Relaxed structures: Ta5Nb4Pd

One point defect at a time was put into Ta5Nb4Pd: Pd-on-Nb antisite (8-fold site); Ta vacancy (next to 8 Nb and 6 Ta). The perfect cell has 40 atoms. Its lattice was held, and the atoms relaxed.

Ta5Nb4Pd (P4/mmm), relaxed in PBEsol:
{"group": "P4/mmm", "cell": {"a": 3.277, "c": 16.108}, "sites": [["Nb", "2h", 0.5, 0.5, 0.1009], ["Nb", "2h", 0.5, 0.5, 0.3049], ["Pd", "1d", 0.5, 0.5, 0.5], ["Ta", "1a", 0, 0, 0], ["Ta", "2g", 0, 0, 0.2054], ["Ta", "2g", 0, 0, 0.4015]]}

A neutral Pd-on-Nb antisite (8-fold site) in Ta5Nb4Pd (P4/mmm), 40-atom cell, relaxed in r2SCAN:
{"group": "I4mm", "cell": {"a": 6.596, "c": 32.519}, "sites": [["Nb", "2a", 0, 0, 0.0975], ["Nb", "2a", 0, 0, 0.2001], ["Nb", "2a", 0, 0, 0.4017], ["Nb", "2a", 0, 0, 0.5976], ["Nb", "2a", 0, 0, 0.6996], ["Nb", "2a", 0, 0, 0.8004], ["Nb", "2a", 0, 0, 0.9024], ["Nb", "4b", 0, 0.5, 0.0978], ["Nb", "4b", 0, 0.5, 0.2004], ["Nb", "4b", 0, 0.5, 0.3005], ["Nb", "4b", 0, 0.5, 0.4017], ["Pd", "2a", 0, 0, 0.3006], ["Pd", "2a", 0, 0, 0.4999], ["Pd", "2a", 0, 0, 0.9997], ["Pd", "4b", 0, 0.5, 0.4997], ["Ta", "8c", 0.2481, 0.2481, 0.7503], ["Ta", "8c", 0.2486, 0.2486, 0.8522], ["Ta", "8c", 0.2487, 0.2487, 0.45], ["Ta", "8c", 0.2493, 0.2493, 0.148], ["Ta", "8c", 0.2498, 0.2498, 0.0495]]}

A neutral Pd-on-Nb antisite (8-fold site) in Ta5Nb4Pd (P4/mmm), 40-atom cell, relaxed in PBEsol:
{"group": "I4mm", "cell": {"a": 6.554, "c": 32.216}, "sites": [["Nb", "2a", 0, 0, 0.0975], ["Nb", "2a", 0, 0, 0.2002], ["Nb", "2a", 0, 0, 0.4016], ["Nb", "2a", 0, 0, 0.5977], ["Nb", "2a", 0, 0, 0.6994], ["Nb", "2a", 0, 0, 0.8004], ["Nb", "2a", 0, 0, 0.9026], ["Nb", "4b", 0, 0.5, 0.098], ["Nb", "4b", 0, 0.5, 0.2003], ["Nb", "4b", 0, 0.5, 0.3005], ["Nb", "4b", 0, 0.5, 0.4016], ["Pd", "2a", 0, 0, 0.3006], ["Pd", "2a", 0, 0, 0.4999], ["Pd", "2a", 0, 0, 0.9998], ["Pd", "4b", 0, 0.5, 0.4998], ["Ta", "8c", 0.2481, 0.2481, 0.7502], ["Ta", "8c", 0.2486, 0.2486, 0.8521], ["Ta", "8c", 0.2488, 0.2488, 0.4502], ["Ta", "8c", 0.2494, 0.2494, 0.148], ["Ta", "8c", 0.2496, 0.2496, 0.0495]]}

A neutral Ta vacancy (next to 8 Nb and 6 Ta) in Ta5Nb4Pd (P4/mmm), 40-atom cell, relaxed in r2SCAN:
{"group": "I4mm", "cell": {"a": 6.596, "c": 32.519}, "sites": [["Nb", "8c", 0.246, 0.246, 0.1512], ["Nb", "8c", 0.2462, 0.2462, 0.0516], ["Nb", "8c", 0.2482, 0.2482, 0.4501], ["Nb", "8c", 0.2497, 0.2497, 0.3474], ["Pd", "8c", 0.2359, 0.2359, 0.7494], ["Ta", "2a", 0, 0, 0.2059], ["Ta", "2a", 0, 0, 0.298], ["Ta", "2a", 0, 0, 0.3974], ["Ta", "2a", 0, 0, 0.5002], ["Ta", "2a", 0, 0, 0.6025], ["Ta", "2a", 0, 0, 0.699], ["Ta", "2a", 0, 0, 0.8015], ["Ta", "2a", 0, 0, 0.8974], ["Ta", "2a", 0, 0, 0.998], ["Ta", "4b", 0, 0.5, 0.0017], ["Ta", "4b", 0, 0.5, 0.1024], ["Ta", "4b", 0, 0.5, 0.1996], ["Ta", "4b", 0, 0.5, 0.2983], ["Ta", "4b", 0, 0.5, 0.3975]]}

A neutral Ta vacancy (next to 8 Nb and 6 Ta) in Ta5Nb4Pd (P4/mmm), 40-atom cell, relaxed in PBEsol:
{"group": "I4mm", "cell": {"a": 6.554, "c": 32.216}, "sites": [["Nb", "8c", 0.2461, 0.2461, 0.151], ["Nb", "8c", 0.2464, 0.2464, 0.0515], ["Nb", "8c", 0.2483, 0.2483, 0.4501], ["Nb", "8c", 0.2497, 0.2497, 0.3476], ["Pd", "8c", 0.2353, 0.2353, 0.7495], ["Ta", "2a", 0, 0, 0.2058], ["Ta", "2a", 0, 0, 0.2976], ["Ta", "2a", 0, 0, 0.3974], ["Ta", "2a", 0, 0, 0.5003], ["Ta", "2a", 0, 0, 0.6023], ["Ta", "2a", 0, 0, 0.6985], ["Ta", "2a", 0, 0, 0.8015], ["Ta", "2a", 0, 0, 0.8975], ["Ta", "2a", 0, 0, 0.9984], ["Ta", "4b", 0, 0.5, 0.0015], ["Ta", "4b", 0, 0.5, 0.1024], ["Ta", "4b", 0, 0.5, 0.1999], ["Ta", "4b", 0, 0.5, 0.2983], ["Ta", "4b", 0, 0.5, 0.3976]]}
